Relaxed structures from a DFT study of Cr on Ti's site in BaTiO3 (P4mm)

They can include metastable forms and reference structures, such as a clean host or a free molecule. Learned potentials proposed many of the starting structures, and made any amorphous part.

A periodic cell (Ba12CrO36Ti11, charge +2), relaxed in r2SCAN:
60
Lattice="-3.972 -7.944 -4.1134 3.972 -7.944 4.1134 -7.944 3.972 4.1134" pbc="T T T"
Ti -6.07 -5.964 -2.142
O -1.982 -11.895 -2.018
O -3.951 -9.903 -2.013
O -5.923 -7.926 -2.004
O -1.982 -7.741 -2.029
O -7.917 -5.964 -2.01
O -3.745 -5.953 -2.026
O -1.978 -4.16 -2.028
Ba -3.95 -7.915 -0.035
Ba -7.933 -3.98 -0.02
Ba -3.951 -3.995 -0.038
O -1.952 -13.899 0.131
O -5.959 -9.92 0.071
O -1.988 -9.918 0.099
O -5.943 -5.954 0.106
O -9.927 -5.933 0.131
O -5.981 -1.992 0.138
O -1.973 -1.998 0.095
O -1.98 -5.956 0.204
Cr -9.928 -1.985 1.823
Ti -5.979 -9.929 1.877
Ti -1.922 -1.998 1.944
Ti -2.018 -9.933 1.954
Ti -9.917 -6.053 1.962
Ti -5.96 -5.962 1.956
Ti -2.003 -5.966 1.99
Ti -5.854 -1.993 1.965
O -5.961 -11.907 2.115
O -1.955 -11.93 2.114
O 0.027 -9.954 2.116
O -7.934 -9.928 2.102
O -3.973 -9.938 2.1
O -1.973 -7.962 2.132
O 1.99 -7.961 2.102
O -5.96 -7.948 2.106
O -3.982 -5.951 2.127
O 0.043 -5.958 2.134
O -7.962 -5.936 2.107
O -5.981 -3.959 2.121
O -1.969 -3.94 2.126
O -8.146 -1.985 2.083
O -3.987 -1.98 2.086
O -5.979 -0.011 2.127
Ba -7.955 -7.929 4.094
Ba -3.969 -7.936 4.086
Ba -0.014 -7.942 4.088
Ba -7.975 -3.952 4.069
Ba -3.984 -3.979 4.081
Ba -0.012 -3.983 4.094
Ba -7.966 -0.035 4.069
Ba -3.976 0 4.086
O -5.973 -1.99 4.222
O -5.954 -9.925 4.263
O -5.964 -5.98 4.256
O -1.995 -5.96 4.256
Ti -2.069 -5.962 6.09
Ti -6.002 -5.877 6.083
Ti -5.981 -1.998 6.06
O -3.979 -5.979 6.233
Ba -3.981 -3.976 8.204

A periodic cell (Ba12CrO36Ti11, atomic moments summing to 1.8 μB), relaxed in r2SCAN:
60
Lattice="-3.972 -7.944 -4.1134 3.972 -7.944 4.1134 -7.944 3.972 4.1134" pbc="T T T"
Ti -5.934 -5.963 -2.171
O -1.976 -11.896 -2.007
O -3.952 -9.92 -2.005
O -5.961 -7.95 -2.011
O -1.982 -7.851 -1.977
O -7.947 -5.95 -2.012
O -3.998 -5.956 -2.037
O -1.979 -4.044 -1.981
Ba -3.974 -7.926 -0.035
Ba -7.962 -3.962 -0.022
Ba -3.973 -3.985 -0.037
O -1.998 -13.899 0.091
O -5.96 -9.924 0.101
O -1.983 -9.92 0.103
O -5.963 -5.957 0.114
O -1.982 -5.957 0.093
O -9.928 -5.935 0.137
O -5.945 -1.988 0.099
O -1.976 -1.992 0.096
Ti -5.972 -9.929 1.926
Ti -2.012 -5.964 1.942
Ti -6.006 -1.992 1.946
Ti -2.02 -1.99 1.947
Ti -2.006 -9.938 1.957
Ti -9.952 -5.991 1.981
Ti -5.981 -5.958 1.952
Cr -9.936 -1.993 1.966
O -5.962 -11.894 2.121
O -1.994 -11.906 2.106
O -7.939 -9.926 2.101
O -3.971 -9.92 2.097
O 0.012 -9.937 2.103
O 1.998 -7.957 2.103
O -5.963 -7.949 2.122
O -1.969 -7.942 2.108
O -3.958 -5.964 2.101
O 0.018 -5.961 2.097
O -7.932 -5.946 2.114
O -5.941 -3.978 2.116
O -1.968 -3.977 2.106
O -7.91 -1.985 2.076
O -3.949 -1.993 2.097
O -5.945 0.009 2.115
Ba -7.936 -11.901 4.11
Ba -7.941 -7.958 4.111
Ba -3.98 -7.957 4.088
Ba -0.005 -7.946 4.093
Ba -7.959 -3.966 4.078
Ba -3.969 -3.982 4.076
Ba -0.007 -3.976 4.093
Ba -7.958 -0.013 4.082
Ba -3.976 0.01 4.073
O -5.95 -5.977 4.246
O -1.986 -5.954 4.227
O -5.949 -1.987 4.228
O -5.954 -9.921 4.301
Ti -5.969 -5.961 6.092
Ti -1.985 -5.965 6.069
Ti -5.971 -2.005 6.074
O -3.966 -5.967 6.226

A periodic cell (Ba12CrO36Ti11, charge -2, atomic moments summing to 1.8 μB), relaxed in r2SCAN:
60
Lattice="-3.972 -7.944 -4.1134 3.972 -7.944 4.1134 -7.944 3.972 4.1134" pbc="T T T"
Ti -5.924 -5.955 -2.136
O -1.994 -11.923 -2.014
O -3.965 -9.937 -2.006
O -1.988 -7.97 -2.029
O -5.966 -7.941 -2.007
O -7.96 -5.959 -2.005
O -4 -5.958 -2.025
O -1.989 -3.945 -2.029
Ba -3.975 -7.951 -0.023
Ba -3.967 -3.975 -0.026
Ba -7.957 -3.95 -0.001
O -2 -13.9 0.1
O -5.953 -9.933 0.11
O -1.977 -9.931 0.098
O -9.928 -5.968 0.1
O -5.957 -5.951 0.095
O -1.984 -5.957 0.061
O -5.939 -1.981 0.089
O -1.983 -1.982 0.105
Ti -1.984 -9.935 1.976
Ti -5.956 -5.963 1.974
Ti -1.99 -5.967 1.955
Ti -9.935 -5.932 1.979
Cr -9.931 -1.988 2.046
Ti -5.993 -1.991 1.971
Ti -2.005 -1.987 1.989
O -5.969 -11.93 2.099
O -1.994 -11.912 2.104
O -7.969 -9.931 2.097
Ti -5.946 -9.936 2.054
O -3.963 -9.929 2.097
O -0.004 -9.924 2.101
O -5.964 -7.929 2.095
O -1.991 -7.937 2.092
O 1.976 -7.936 2.098
O -7.939 -5.963 2.109
O -3.966 -5.957 2.099
O -0.015 -5.957 2.095
O -5.957 -3.967 2.101
O -1.99 -3.976 2.094
O -7.921 -1.985 2.091
O -3.961 -1.986 2.107
O -5.963 -0.002 2.104
Ba -7.934 -11.898 4.112
O -5.961 -9.93 4.132
Ba -7.931 -7.964 4.108
Ba -3.983 -7.967 4.11
Ba 0.005 -7.946 4.093
Ba -7.948 -3.97 4.087
Ba -3.956 -3.968 4.099
Ba -0.002 -3.964 4.097
Ba -7.953 0 4.09
Ba -3.958 -0.007 4.1
O -1.982 -5.962 4.21
O -5.952 -5.947 4.203
O -5.956 -1.984 4.204
Ti -5.944 -5.985 6.087
Ti -1.962 -5.962 6.089
Ti -5.95 -1.986 6.082
O -3.985 -5.954 6.223

A periodic cell (Ba12CrO36Ti11, charge -1, atomic moments summing to 2.7 μB), relaxed in r2SCAN:
60
Lattice="-3.972 -7.944 -4.1134 3.972 -7.944 4.1134 -7.944 3.972 4.1134" pbc="T T T"
Ti -5.929 -5.959 -2.15
O -1.979 -11.923 -2.005
O -3.961 -9.942 -2.006
O -1.982 -7.978 -2.019
O -5.957 -7.949 -1.997
O -7.955 -5.959 -2.004
O -4.006 -5.958 -2.019
O -1.983 -3.938 -2.022
Ba -3.98 -7.952 -0.027
Ba -7.972 -3.951 -0.015
Ba -3.974 -3.972 -0.032
O -2.001 -13.902 0.109
O -5.95 -9.931 0.139
O -1.977 -9.933 0.108
O -9.931 -5.971 0.109
O -5.957 -5.951 0.106
O -1.986 -5.957 0.074
O -5.941 -1.983 0.101
O -1.982 -1.982 0.113
Ti -2.012 -5.968 1.944
Ti -5.973 -9.934 2.032
Ti -2.001 -9.939 1.961
Ti -5.986 -5.962 1.958
Ti -9.959 -5.932 1.967
Cr -9.935 -1.989 2.034
Ti -6.009 -1.991 1.958
Ti -2.021 -1.989 1.966
O -5.955 -11.923 2.107
O -1.987 -11.908 2.113
O -7.943 -9.926 2.094
O -3.949 -9.924 2.098
O 0.003 -9.918 2.1
O -5.945 -7.924 2.106
O -1.977 -7.936 2.101
O 1.991 -7.926 2.105
O -7.918 -5.963 2.104
O -3.948 -5.956 2.095
O 0.003 -5.957 2.089
O -5.939 -3.968 2.111
O -1.975 -3.979 2.105
O -7.911 -1.986 2.087
O -3.945 -1.989 2.107
O -5.949 -0.002 2.113
Ba -7.932 -11.89 4.107
Ba -7.932 -7.972 4.104
Ba -3.993 -7.967 4.1
Ba -0.001 -7.943 4.091
Ba -7.959 -3.975 4.083
Ba -3.962 -3.968 4.093
Ba -0.006 -3.97 4.097
Ba -7.96 0.003 4.084
Ba -3.968 -0.005 4.091
O -5.957 -9.929 4.159
O -1.983 -5.962 4.221
O -5.952 -5.942 4.212
O -5.959 -1.984 4.21
Ti -5.96 -5.993 6.074
Ti -1.977 -5.964 6.076
Ti -5.975 -1.99 6.069
O -3.967 -5.95 6.219

A periodic cell (Ba12CrO36Ti11, charge +1, atomic moments summing to 0.9 μB), relaxed in r2SCAN:
60
Lattice="-3.972 -7.944 -4.1134 3.972 -7.944 4.1134 -7.944 3.972 4.1134" pbc="T T T"
Ti -6.034 -5.967 -2.179
O -3.899 -5.956 -2.064
O -1.972 -11.896 -2.015
O -3.904 -9.884 -2
O -5.925 -7.921 -2.018
O -1.943 -7.706 -1.98
O -7.917 -5.947 -2.018
O -1.943 -4.212 -1.98
Ba -3.985 -7.932 -0.022
Ba -7.955 -3.962 -0.029
Ba -3.987 -3.987 -0.022
Ba -0.029 -4.005 -0.027
O -1.989 -13.896 0.088
O -5.956 -9.921 0.101
O -1.974 -9.913 0.098
O -5.953 -5.955 0.11
O -1.999 -5.962 0.144
O -9.917 -5.927 0.144
O -5.936 -1.993 0.092
O -1.964 -2.005 0.083
Ti -6.007 -9.934 1.924
Cr -10.038 -1.987 1.912
Ti -6.025 -1.995 1.939
Ti -2.031 -2.003 1.946
Ti -2.034 -9.938 1.964
Ti -9.955 -6.051 1.988
Ti -5.99 -5.956 1.952
Ti -2.032 -5.974 1.962
O -5.963 -11.9 2.12
O -1.963 -11.921 2.099
O 0.055 -9.974 2.112
O -7.939 -9.925 2.101
O -3.954 -9.929 2.097
O -1.954 -7.961 2.119
O 2 -7.964 2.1
O -5.96 -7.943 2.116
O -3.95 -5.967 2.119
O 0.043 -5.962 2.111
O -7.935 -5.923 2.117
O -5.926 -3.976 2.12
O -1.947 -3.958 2.114
O -7.877 -1.986 2.06
O -3.91 -1.98 2.09
O -5.932 0.02 2.123
Ba -3.986 -7.958 4.086
Ba -7.954 -7.938 4.102
Ba -0.031 -7.949 4.102
Ba 3.959 -7.946 4.104
Ba -3.972 -3.968 4.067
Ba -0.029 -3.973 4.101
Ba -7.972 -3.946 4.082
Ba -3.968 -0.003 4.065
O -1.995 -5.955 4.234
O -5.951 -1.986 4.236
O -5.981 -9.928 4.262
O -5.948 -5.986 4.263
Ti -2.041 -5.976 6.072
Ti -5.992 -5.863 6.104
Ti -5.995 -1.987 6.074
O -3.97 -5.989 6.234

A periodic cell (Ba12CrO36Ti11, charge +2), relaxed in r2SCAN:
60
Lattice="-3.972 -7.944 -4.1134 3.972 -7.944 4.1134 -7.944 3.972 4.1134" pbc="T T T"
Ti -6.081 -5.977 -2.155
O -1.989 -7.91 -2.057
O -1.993 -11.913 -2.038
O -3.98 -9.93 -2.045
O -5.929 -7.923 -2.025
O -7.923 -5.962 -2.032
O -3.71 -6.013 -2.02
O -1.98 -4.186 -2.047
O -5.956 -9.918 0.049
Ba -3.932 -7.93 -0.049
Ba -7.92 -3.975 -0.041
Ba -3.955 -3.99 -0.042
O -1.949 -13.895 0.12
O -1.987 -9.929 0.106
O -5.933 -5.96 0.081
O -9.926 -5.94 0.085
O -5.99 -1.987 0.124
O -1.977 -2 0.058
O -1.979 -5.95 0.167
Cr -9.928 -1.921 1.821
Ti -5.951 -9.923 1.853
Ti -1.993 -9.942 1.945
Ti -5.919 -5.963 1.936
Ti -9.883 -5.902 1.921
Ti -1.897 -2.007 1.922
Ti -1.948 -5.965 1.962
Ti -5.827 -1.99 1.958
O -5.969 -11.906 2.097
O -1.939 -11.936 2.101
O 0.018 -9.959 2.104
O -7.95 -9.928 2.081
O -3.987 -9.947 2.088
O -5.961 -7.961 2.092
O -1.98 -7.955 2.113
O 1.979 -7.953 2.08
O -7.964 -5.961 2.077
O -4 -5.952 2.104
O 0.013 -5.952 2.109
O -5.981 -3.962 2.098
O -1.988 -3.943 2.099
O -8.2 -2.044 2.09
O -3.991 -1.971 2.063
O -5.999 -0.016 2.1
Ba -7.969 -7.907 4.048
Ba -3.949 -7.921 4.051
Ba -0.013 -7.933 4.066
Ba -7.963 -3.957 4.059
Ba -3.979 -3.969 4.064
Ba 0.003 -3.975 4.062
Ba -7.937 -0.008 4.07
Ba -3.975 0.016 4.078
O -5.965 -5.987 4.24
O -1.996 -5.949 4.236
O -5.974 -1.977 4.19
O -5.957 -9.929 4.27
Ti -5.944 -1.9 6.039
Ti -2.073 -5.948 6.071
Ti -5.996 -5.813 6.072
O -3.986 -5.977 6.212
Ba -3.983 -3.961 8.186

A periodic cell (Ba26CrO78Ti25, atomic moments summing to 1.8 μB), relaxed in r2SCAN:
130
Lattice="11.9159 3.972 0 0 11.9159 -4.1134 3.972 0 12.3402" pbc="T T T"
Ti 1.97 9.908 -2.127
Ti 5.95 9.932 -2.147
Ti 9.92 9.925 -2.148
Ti 9.903 13.906 -2.149
O 5.948 7.945 -1.994
O 1.98 7.957 -1.991
O 3.961 9.94 -1.99
O 7.943 9.925 -1.998
O 11.919 9.928 -1.992
O 5.962 11.909 -1.999
O 9.932 11.913 -1.996
O 1.979 12.006 -1.969
O 7.948 13.896 -2.001
O 11.919 13.912 -1.988
Ba -0.001 0.007 -0.002
Ba 3.961 3.959 -0.003
Ba 7.936 3.97 -0.017
Ba 3.969 7.94 -0.013
Ba 7.937 7.94 -0.018
Ba 11.916 7.93 -0.003
Ba 3.961 11.924 -0.03
Ba 7.939 11.916 -0.025
Ba 11.902 11.912 -0.015
O 5.963 1.982 0.107
O 1.981 5.937 0.137
O 5.949 5.957 0.121
O 9.915 5.958 0.108
O 1.979 9.937 0.118
O 5.951 9.932 0.123
O 9.926 9.927 0.123
O 9.925 13.903 0.124
O 1.981 1.988 0.199
Cr 1.978 1.98 1.974
Ti 5.919 1.982 1.953
Ti 1.98 5.957 1.979
Ti 5.963 5.951 1.964
Ti 9.951 5.955 1.956
Ti 1.976 9.937 1.964
Ti 5.947 9.928 1.962
Ti 9.917 9.921 1.963
Ti 9.919 13.901 1.963
O 3.995 1.984 2.084
O 1.982 3.901 2.139
O 5.962 3.974 2.114
O 9.917 3.969 2.115
O 3.963 5.947 2.121
O 7.936 5.962 2.112
O 11.888 5.959 2.085
O 1.98 7.931 2.11
O 5.947 7.947 2.119
O 9.917 7.95 2.116
O 3.962 9.93 2.116
O 7.937 9.934 2.116
O 11.917 9.92 2.121
O 5.95 11.918 2.118
O 9.928 11.915 2.118
O 11.917 13.9 2.116
Ba 3.963 3.96 4.082
Ba 7.936 3.972 4.086
Ba 11.907 3.982 4.085
Ba 3.966 7.941 4.093
Ba 7.936 7.94 4.09
Ba 11.91 7.933 4.084
Ba 3.959 11.914 4.091
Ba 7.942 11.911 4.092
Ba 11.906 11.914 4.095
O 1.979 1.988 4.223
O 5.953 1.984 4.231
O 5.951 5.959 4.24
O 9.922 5.958 4.237
O 5.95 9.934 4.242
O 9.922 9.928 4.237
O 13.896 9.921 4.228
O 9.924 13.901 4.238
O 13.898 13.901 4.234
Ti 5.947 1.982 6.068
Ti 5.946 5.953 6.077
Ti 9.918 5.956 6.079
Ti 13.891 5.958 6.066
Ti 5.947 9.927 6.08
Ti 9.92 9.927 6.079
Ti 13.891 9.924 6.074
Ti 9.921 13.898 6.082
Ti 13.893 13.903 6.079
O 3.966 1.985 6.224
O 7.939 1.985 6.228
O 5.952 3.971 6.232
O 9.925 3.972 6.232
O 13.896 3.971 6.226
O 3.966 5.956 6.229
O 7.937 5.958 6.232
O 11.914 5.958 6.227
O 5.951 7.947 6.241
O 9.923 7.944 6.234
O 13.897 7.943 6.227
O 3.97 9.932 6.233
O 7.937 9.931 6.232
O 11.914 9.928 6.228
O 5.953 11.924 6.244
O 9.923 11.915 6.231
O 13.898 11.913 6.225
O 11.915 13.901 6.225
Ba 3.958 3.97 8.203
Ba 7.943 3.971 8.206
Ba 11.907 3.973 8.209
Ba 3.959 7.944 8.21
Ba 7.937 7.945 8.21
Ba 11.909 7.94 8.208
Ba 7.928 11.922 8.222
Ba 11.91 11.915 8.208
O 5.952 1.983 8.347
O 13.899 9.926 8.349
O 13.9 13.901 8.347
O 5.951 5.953 8.36
O 9.92 5.957 8.352
O 13.898 5.957 8.352
O 9.922 9.929 8.351
O 5.95 9.95 8.372
Ti 5.948 1.978 10.171
Ti 5.948 5.94 10.195
Ti 9.92 5.955 10.195
Ti 13.893 5.956 10.197
O 3.975 1.985 10.345
O 7.934 1.984 10.343
O 9.921 3.972 10.345
O 13.9 3.971 10.344
O 7.933 5.958 10.347
O 11.91 5.958 10.339
O 13.903 7.944 10.346
O 5.954 3.963 10.355

A periodic cell (Ba26CrO78Ti25, charge -1, atomic moments summing to 2.7 μB), relaxed in r2SCAN:
130
Lattice="11.9159 3.972 0 0 11.9159 -4.1134 3.972 0 12.3402" pbc="T T T"
Ti 5.944 9.93 -2.161
Ti 9.92 9.924 -2.155
Ti 1.973 9.964 -2.163
Ti 9.91 13.906 -2.161
O 1.98 7.935 -2.008
O 5.958 7.94 -2.003
O 3.978 9.919 -2.007
O 7.942 9.922 -2.005
O 11.907 9.926 -2.006
O 1.978 11.883 -2.026
O 5.963 11.907 -2.004
O 9.92 11.909 -2.008
O 7.95 13.897 -2.002
O 11.906 13.892 -2.006
O 1.978 1.985 0.049
Ba 3.942 3.946 -0.015
Ba 7.935 3.972 -0.021
Ba 3.962 7.937 -0.029
Ba 7.942 7.94 -0.025
Ba 11.931 7.919 -0.015
Ba 3.961 11.915 -0.041
Ba 7.937 11.916 -0.03
Ba 11.909 11.912 -0.031
O 5.966 1.983 0.105
O 1.979 5.969 0.104
O 5.951 5.959 0.109
O 9.909 5.958 0.105
O 1.981 9.929 0.112
O 5.952 9.932 0.117
O 9.92 9.931 0.113
O 9.924 13.903 0.119
Cr 1.978 1.984 2.024
Ti 5.915 1.983 1.952
Ti 1.981 5.918 1.95
Ti 5.957 5.953 1.952
Ti 9.955 5.956 1.951
Ti 1.979 9.916 1.955
Ti 5.948 9.927 1.96
Ti 9.924 9.925 1.952
Ti 9.92 13.9 1.96
O 4 1.983 2.091
O 1.979 4.005 2.09
O 5.96 3.977 2.108
O 9.915 3.968 2.109
O 3.972 5.969 2.108
O 7.928 5.964 2.111
O 11.876 5.959 2.091
O 1.981 7.961 2.109
O 5.953 7.952 2.108
O 9.913 7.956 2.111
O 3.968 9.94 2.11
O 7.936 9.94 2.113
O 11.903 9.943 2.108
O 5.95 11.921 2.115
O 9.919 11.923 2.113
O 11.911 13.91 2.108
Ba 3.965 3.967 4.071
Ba 7.932 3.97 4.081
Ba 11.911 3.97 4.07
Ba 3.963 7.942 4.083
Ba 7.932 7.942 4.084
Ba 11.911 7.94 4.07
Ba 3.972 11.926 4.095
Ba 7.923 11.925 4.099
Ba 11.912 11.915 4.082
O 1.977 1.984 4.186
O 5.953 1.983 4.238
O 5.947 5.955 4.234
O 9.917 5.957 4.231
O 5.949 9.924 4.23
O 9.924 9.928 4.233
O 13.895 9.93 4.228
O 9.931 13.901 4.228
O 13.898 13.907 4.231
Ti 13.89 5.951 6.049
Ti 5.947 1.983 6.084
Ti 5.943 5.958 6.077
Ti 9.914 5.954 6.072
Ti 5.944 9.931 6.079
Ti 9.916 9.931 6.075
Ti 13.891 9.925 6.069
Ti 9.919 13.9 6.077
Ti 13.895 13.907 6.077
O 3.96 1.987 6.211
O 7.938 1.989 6.228
O 5.948 3.97 6.227
O 9.922 3.975 6.225
O 13.896 3.983 6.209
O 3.963 5.953 6.225
O 7.937 5.956 6.225
O 11.914 5.957 6.206
O 5.949 7.938 6.222
O 9.925 7.941 6.223
O 13.895 7.937 6.208
O 3.966 9.927 6.224
O 7.941 9.926 6.224
O 11.913 9.925 6.221
O 5.951 11.899 6.218
O 9.928 11.913 6.223
O 13.897 11.914 6.222
O 11.918 13.9 6.22
Ba 3.973 3.959 8.211
Ba 7.922 3.962 8.216
Ba 11.91 3.972 8.197
Ba 3.963 7.949 8.208
Ba 7.933 7.947 8.206
Ba 11.907 7.939 8.197
Ba 7.912 11.94 8.215
Ba 11.904 11.917 8.203
O 5.948 5.961 8.336
O 9.925 5.955 8.341
O 13.887 5.957 8.338
O 5.952 9.917 8.327
O 9.927 9.927 8.338
O 13.894 9.922 8.339
O 13.894 13.901 8.336
O 5.947 1.984 8.376
Ti 5.944 5.967 10.188
Ti 9.916 5.953 10.188
Ti 13.893 5.956 10.19
O 3.95 1.984 10.329
Ti 5.946 1.986 10.271
O 7.956 1.983 10.328
O 5.951 3.984 10.331
O 9.928 3.97 10.337
O 13.894 3.972 10.337
O 7.942 5.955 10.334
O 11.908 5.955 10.332
O 13.893 7.941 10.336
Ba 3.986 0.023 12.33

A periodic cell (Ba26CrO78Ti25, charge +1, atomic moments summing to 0.9 μB), relaxed in r2SCAN:
130
Lattice="11.9159 3.972 0 0 11.9159 -4.1134 3.972 0 12.3402" pbc="T T T"
Ti 5.939 9.938 -2.16
Ti 9.909 9.922 -2.161
Ti 9.874 13.899 -2.16
Ti 1.957 9.803 -2.128
O 1.97 7.964 -1.999
O 5.926 7.951 -2.002
O 7.932 9.931 -2.007
O 11.911 9.933 -1.998
O 3.942 9.971 -1.99
O 5.966 11.912 -2.009
O 9.941 11.924 -2.003
O 2.009 12.176 -1.965
O 7.975 13.909 -2.008
O 11.949 13.955 -1.986
Ba 3.943 3.954 -0.018
Ba 7.913 3.962 -0.036
Ba 3.968 7.947 -0.028
Ba 7.91 7.946 -0.036
Ba 11.879 7.946 -0.028
Ba 3.957 11.945 -0.038
Ba 7.929 11.918 -0.034
Ba 11.875 11.918 -0.023
O 1.939 1.986 0.145
O 5.962 1.983 0.093
O 1.972 5.922 0.145
O 5.928 5.956 0.122
O 9.898 5.959 0.099
O 5.938 9.933 0.118
O 9.915 9.926 0.122
O 1.973 9.952 0.101
O 9.921 13.902 0.121
Cr 1.861 1.988 1.907
Ti 5.885 1.98 1.94
Ti 9.843 5.952 1.939
Ti 5.901 5.942 1.958
O 11.954 5.962 2.046
Ti 1.95 6.077 1.984
Ti 5.926 9.927 1.952
Ti 9.889 9.924 1.961
Ti 1.96 10.013 1.953
Ti 9.905 13.907 1.958
O 4.023 1.99 2.058
O 2.01 3.72 2.149
O 5.967 3.985 2.107
O 9.935 3.992 2.106
O 3.947 5.918 2.12
O 7.947 5.964 2.095
O 1.971 7.913 2.095
O 5.931 7.936 2.112
O 9.928 7.932 2.109
O 3.948 9.919 2.107
O 7.935 9.917 2.108
O 11.935 9.878 2.12
O 5.941 11.906 2.111
O 9.933 11.897 2.112
O 7.934 13.888 2.108
O 11.915 13.891 2.107
O 13.884 15.87 2.119
Ba 3.955 3.942 4.084
Ba 7.923 3.963 4.082
Ba 11.889 3.992 4.082
Ba 3.963 7.946 4.099
Ba 7.92 7.938 4.087
Ba 11.889 7.93 4.09
Ba 3.95 11.912 4.091
Ba 7.934 11.909 4.084
Ba 11.882 11.923 4.099
O 5.948 1.98 4.227
O 5.943 5.952 4.227
O 9.921 5.956 4.223
O 5.941 9.928 4.237
O 9.911 9.922 4.231
O 13.888 9.906 4.201
O 9.91 13.899 4.237
O 13.889 13.893 4.222
O 1.95 1.986 4.279
Ti 5.934 1.976 6.065
Ti 5.936 5.941 6.064
Ti 9.908 5.959 6.067
Ti 13.873 5.989 6.087
Ti 5.938 9.911 6.074
Ti 9.904 9.926 6.072
Ti 13.878 9.929 6.058
Ti 9.902 13.896 6.082
Ti 13.879 13.903 6.067
O 3.958 1.979 6.23
O 5.943 3.964 6.223
O 9.919 3.962 6.221
O 3.955 5.952 6.214
O 7.929 5.951 6.218
O 11.894 5.954 6.24
O 5.939 7.941 6.232
O 9.912 7.939 6.222
O 13.884 7.952 6.232
O 3.959 9.926 6.22
O 7.925 9.927 6.223
O 11.904 9.926 6.213
O 5.937 11.921 6.23
O 9.909 11.913 6.223
O 13.887 11.909 6.209
O 11.901 13.9 6.213
Ba 3.947 3.965 8.196
Ba 7.933 3.959 8.194
Ba 11.888 3.973 8.211
Ba 3.943 7.935 8.194
Ba 7.93 7.936 8.194
Ba 11.889 7.945 8.206
Ba 7.916 11.915 8.21
Ba 11.897 11.915 8.197
Ba 15.854 15.871 8.199
O 5.941 1.977 8.336
O 9.899 5.955 8.347
O 13.88 5.956 8.349
O 9.908 9.93 8.343
O 13.889 9.93 8.342
O 13.896 13.9 8.338
O 5.939 5.947 8.352
O 5.945 9.958 8.371
Ti 5.931 1.946 10.156
Ti 5.936 5.874 10.184
Ti 9.903 5.954 10.185
Ti 13.88 5.954 10.189
O 3.958 1.987 10.33
O 7.911 1.985 10.341
O 5.939 3.968 10.341
O 9.902 3.975 10.338
O 13.885 3.97 10.334
O 7.912 5.962 10.343
O 11.891 5.961 10.334
O 13.888 7.95 10.336

A periodic cell (Ba26CrO78Ti25, charge +2), relaxed in r2SCAN:
130
Lattice="11.9159 3.972 0 0 11.9159 -4.1134 3.972 0 12.3402" pbc="T T T"
Ti 2.034 9.857 -2.132
Ti 5.994 9.944 -2.136
Ti 9.956 9.944 -2.146
Ti 10.011 13.914 -2.14
O 1.989 8.002 -1.995
O 5.949 7.979 -1.987
O 3.943 9.985 -1.985
O 7.937 9.966 -1.991
O 11.929 9.958 -1.99
O 9.942 11.949 -1.989
O 5.933 11.956 -1.979
O 1.99 12.117 -2.024
O 7.934 13.928 -2.001
O 11.917 13.953 -1.988
Ba 4.001 3.997 -0.017
Ba 7.948 3.988 -0.025
Ba 3.979 7.967 -0.018
Ba 7.937 7.962 -0.018
Ba 11.892 7.974 -0.011
Ba 7.953 11.927 -0.007
Ba 11.909 11.937 -0.013
Ba 3.96 11.961 -0.022
O 1.996 1.999 0.144
O 5.942 1.999 0.148
O 1.997 5.949 0.14
O 5.955 5.966 0.134
O 9.96 5.97 0.141
O 5.959 9.944 0.126
O 9.943 9.938 0.13
O 1.985 9.978 0.111
O 9.94 13.918 0.118
Cr 1.994 2.002 1.828
Ti 6.084 2.004 1.99
Ti 5.887 5.985 1.975
Ti 9.818 5.975 1.985
Ti 1.949 6.083 1.98
Ti 1.961 10.026 1.966
Ti 5.924 9.958 1.962
Ti 9.896 9.958 1.972
Ti 9.92 13.94 1.955
O 3.767 1.995 2.098
O 1.997 3.785 2.092
O 5.936 3.961 2.132
O 9.963 4.007 2.13
O 3.979 5.939 2.126
O 7.97 5.96 2.111
O 12.137 5.969 2.097
O 1.998 7.929 2.104
O 5.96 7.936 2.121
O 9.973 7.924 2.129
O 3.985 9.932 2.113
O 7.973 9.921 2.115
O 11.965 9.907 2.125
O 5.971 11.916 2.11
O 9.956 11.905 2.117
O 11.936 13.907 2.114
O 13.91 15.873 2.148
Ba 3.957 3.968 4.094
Ba 7.949 3.988 4.111
Ba 11.937 4.022 4.092
Ba 11.936 7.948 4.088
Ba 3.978 7.971 4.106
Ba 7.943 7.967 4.102
Ba 3.973 11.924 4.098
Ba 7.958 11.918 4.081
Ba 11.909 11.941 4.101
O 5.943 2 4.211
O 5.967 5.971 4.228
O 9.96 5.974 4.216
O 5.965 9.948 4.247
O 9.943 9.94 4.237
O 13.915 9.923 4.216
O 9.931 13.917 4.244
O 13.906 13.91 4.239
O 1.991 1.999 4.333
Ti 5.941 2.007 6.064
Ti 5.958 5.966 6.066
Ti 9.943 5.988 6.071
Ti 13.894 6.024 6.125
Ti 5.967 9.927 6.085
Ti 9.939 9.94 6.072
Ti 13.903 9.966 6.071
Ti 9.933 13.906 6.081
Ti 13.907 13.927 6.081
O 7.961 1.989 6.213
O 5.972 3.98 6.219
O 9.946 3.976 6.222
O 3.986 5.968 6.221
O 7.96 5.969 6.215
O 5.967 7.961 6.236
O 9.941 7.954 6.226
O 3.979 9.947 6.234
O 7.955 9.945 6.232
O 11.931 9.942 6.226
O 9.938 11.933 6.23
O 13.912 11.918 6.222
O 5.968 11.952 6.235
O 11.92 13.918 6.239
O 4.003 1.992 6.252
O 11.911 5.97 6.259
O 13.912 7.96 6.259
Ba 3.973 3.991 8.207
Ba 7.965 3.988 8.19
Ba 11.91 3.993 8.222
Ba 3.987 7.946 8.203
Ba 7.963 7.946 8.202
Ba 11.919 7.967 8.223
Ba 7.982 11.909 8.209
Ba 11.937 11.928 8.207
O 5.975 1.998 8.318
O 5.971 5.963 8.361
O 9.931 5.977 8.36
O 13.913 5.973 8.369
O 5.962 9.974 8.367
O 9.934 9.952 8.363
O 13.914 9.954 8.357
O 13.917 13.921 8.356
Ti 5.967 1.962 10.122
Ti 5.975 5.896 10.196
Ti 9.934 5.966 10.198
Ti 13.905 5.972 10.208
O 9.933 3.998 10.349
O 13.911 3.989 10.348
O 4 2.01 10.353
O 7.936 2.008 10.352
O 5.967 3.991 10.351
O 7.941 5.982 10.353
O 11.928 5.983 10.357
O 13.908 7.976 10.351
Ba 15.878 3.974 12.318
